Relaxed structures: MgZrTa2O8

One point defect at a time was put into MgZrTa2O8: Ta vacancy (site 1 of 2); Mg-on-Ta antisite (site 2 of 2). The perfect cell has 24 atoms. Its lattice was held, and the atoms relaxed.

A neutral Ta vacancy (site 1 of 2) in MgZrTa2O8 (P2), 24-atom cell, spin-polarized, relaxed in r2SCAN:
23
Lattice="-4.4437 0 -5.2822 5.1537 0 -4.8862 4.7987 -5.7014 0.198" pbc="T T T"
O 4.036 -3.466 -9.097
O 1.968 -2.24 -8.464
O 6.455 -5.148 -8.237
Zr 0.417 -1.155 -7.724
Ta 2.932 -3.929 -7.527
O 4.19 -5.081 -6.745
O -0.849 -2.23 -6.629
O 3.896 -2.24 -6.591
O 1.828 -3.466 -5.958
O -3.19 -0.598 -5.956
O 1.513 -0.656 -5.942
O 6.253 -3.191 -5.679
Ta -1.937 -1.842 -5.157
Mg 0.355 -4.57 -5.084
Ta 2.647 -1.842 -5.011
Mg 5.154 -4.811 -4.886
O -0.803 -0.656 -4.226
O 3.9 -0.598 -4.212
O 4.055 -3.191 -4.093
O 1.559 -2.23 -3.54
O 6.117 -5.081 -3.027
Zr 0.293 -1.155 -2.445
O 3.853 -5.148 -1.536

A neutral Ta vacancy (site 1 of 2) in MgZrTa2O8 (P2), 24-atom cell, spin-polarized, relaxed in PBEsol:
23
Lattice="-4.4382 0 -5.2702 5.1505 0 -4.8778 4.7943 -5.6884 0.1962" pbc="T T T"
O 4.004 -3.495 -9.102
O 2.003 -2.254 -8.406
O 6.304 -5.182 -8.168
Zr 0.364 -1.219 -7.813
Ta 2.931 -3.947 -7.513
O 4.208 -5.097 -6.745
O 3.86 -2.254 -6.62
O -0.86 -2.237 -6.607
O 1.471 -0.691 -5.97
O 1.859 -3.495 -5.924
O -3.131 -0.526 -5.877
O 6.162 -3.018 -5.716
Mg 0.356 -4.559 -5.074
Ta -1.912 -1.838 -5.117
Ta 2.625 -1.838 -5.031
Mg 5.151 -4.754 -4.878
O 3.844 -0.526 -4.271
O -0.759 -0.691 -4.178
O 4.139 -3.018 -4.039
O 1.572 -2.237 -3.541
O 6.093 -5.097 -3.011
Zr 0.348 -1.219 -2.335
O 3.997 -5.182 -1.587

A neutral Ta vacancy (site 1 of 2) in MgZrTa2O8 (P2), 24-atom cell, spin-polarized, relaxed in r2SCAN+D3(BJ):
23
Lattice="-4.4342 0 -5.2664 5.1437 0 -4.8724 4.7889 -5.6831 0.197" pbc="T T T"
O 4.035 -3.453 -9.067
O 1.968 -2.237 -8.443
O 6.453 -5.138 -8.209
Zr 0.409 -1.165 -7.709
Ta 2.927 -3.924 -7.506
O 4.18 -5.074 -6.719
O -0.85 -2.238 -6.61
O 3.885 -2.237 -6.568
O 1.819 -3.453 -5.944
O 1.506 -0.65 -5.929
O -3.181 -0.578 -5.933
O 6.228 -3.16 -5.685
Mg 0.355 -4.555 -5.069
Ta -1.931 -1.831 -5.139
Ta 2.64 -1.831 -5
Mg 5.144 -4.789 -4.872
O -0.796 -0.65 -4.21
O 3.891 -0.578 -4.206
O 4.06 -3.16 -4.059
O 1.56 -2.238 -3.529
O 6.107 -5.074 -3.025
Zr 0.3 -1.165 -2.429
O 3.834 -5.138 -1.536

A neutral Mg-on-Ta antisite (site 2 of 2) in MgZrTa2O8 (P2), 24-atom cell, spin-polarized, relaxed in r2SCAN:
24
Lattice="-4.4437 0 -5.2822 5.1537 0 -4.8862 4.7987 -5.7014 0.198" pbc="T T T"
O 3.992 -3.499 -9.197
O 1.937 -2.189 -8.502
Zr 0.533 -0.993 -7.626
Ta 2.867 -3.848 -7.405
O -0.872 -2.189 -6.751
O 4.136 -5.061 -6.701
O 3.955 -2.267 -6.703
O 1.704 -3.463 -5.989
O 1.526 -0.583 -5.804
O 6.67 -3.499 -5.659
Ta -2.044 -1.842 -5.183
Mg 0.343 -4.669 -5.119
Mg 2.754 -2.009 -4.985
Mg 5.165 -4.669 -4.852
O -0.774 -0.685 -4.39
O 3.983 -0.583 -4.166
O 3.805 -3.463 -3.981
O 1.373 -5.061 -3.27
O 1.553 -2.267 -3.268
O 6.173 -5.024 -3.081
Ta 2.642 -3.848 -2.566
Zr 0.177 -0.998 -2.542
O 3.779 -5.024 -1.607
O 1.129 -0.685 -0.694

A neutral Mg-on-Ta antisite (site 2 of 2) in MgZrTa2O8 (P2), 24-atom cell, spin-polarized, relaxed in PBEsol:
24
Lattice="-4.4382 0 -5.2702 5.1505 0 -4.8778 4.7943 -5.6884 0.1962" pbc="T T T"
O 4.03 -3.474 -9.108
O 1.93 -2.219 -8.499
Zr 0.534 -1.01 -7.611
Ta 2.89 -3.844 -7.4
O 4.12 -5.055 -6.659
O 3.946 -2.256 -6.667
O -0.861 -2.219 -6.723
O 1.703 -3.438 -5.983
O 1.533 -0.55 -5.869
O 6.627 -3.474 -5.722
Ta -2.041 -1.876 -5.172
Mg 0.342 -4.676 -5.079
Mg 2.753 -1.915 -4.976
Mg 5.165 -4.676 -4.873
O -0.798 -0.687 -4.358
O 3.974 -0.55 -4.083
O 3.804 -3.438 -3.969
O 1.386 -5.055 -3.293
O 1.561 -2.256 -3.284
O 6.143 -5.021 -3.073
Ta 2.617 -3.844 -2.552
Zr 0.178 -1.02 -2.537
O 3.801 -5.021 -1.608
O 1.155 -0.687 -0.716

A neutral Mg-on-Ta antisite (site 2 of 2) in MgZrTa2O8 (P2), 24-atom cell, spin-polarized, relaxed in r2SCAN+D3(BJ):
24
Lattice="-4.4342 0 -5.2664 5.1437 0 -4.8724 4.7889 -5.6831 0.197" pbc="T T T"
O 3.991 -3.486 -9.164
O 1.935 -2.189 -8.479
Zr 0.532 -0.998 -7.604
Ta 2.862 -3.839 -7.381
O 4.128 -5.051 -6.675
O 3.95 -2.262 -6.675
O -0.871 -2.189 -6.73
O 1.693 -3.444 -5.974
O 1.53 -0.575 -5.792
O 6.651 -3.486 -5.65
Ta -2.04 -1.834 -5.168
Mg 0.343 -4.652 -5.101
Mg 2.749 -1.998 -4.971
Mg 5.155 -4.652 -4.841
O -0.773 -0.674 -4.377
O 3.968 -0.575 -4.15
O 3.805 -3.444 -3.968
O 1.371 -5.051 -3.267
O 1.549 -2.262 -3.267
O 6.163 -5.012 -3.077
Ta 2.636 -3.839 -2.56
Zr 0.177 -0.998 -2.535
O 3.77 -5.012 -1.599
O 1.128 -0.674 -0.693
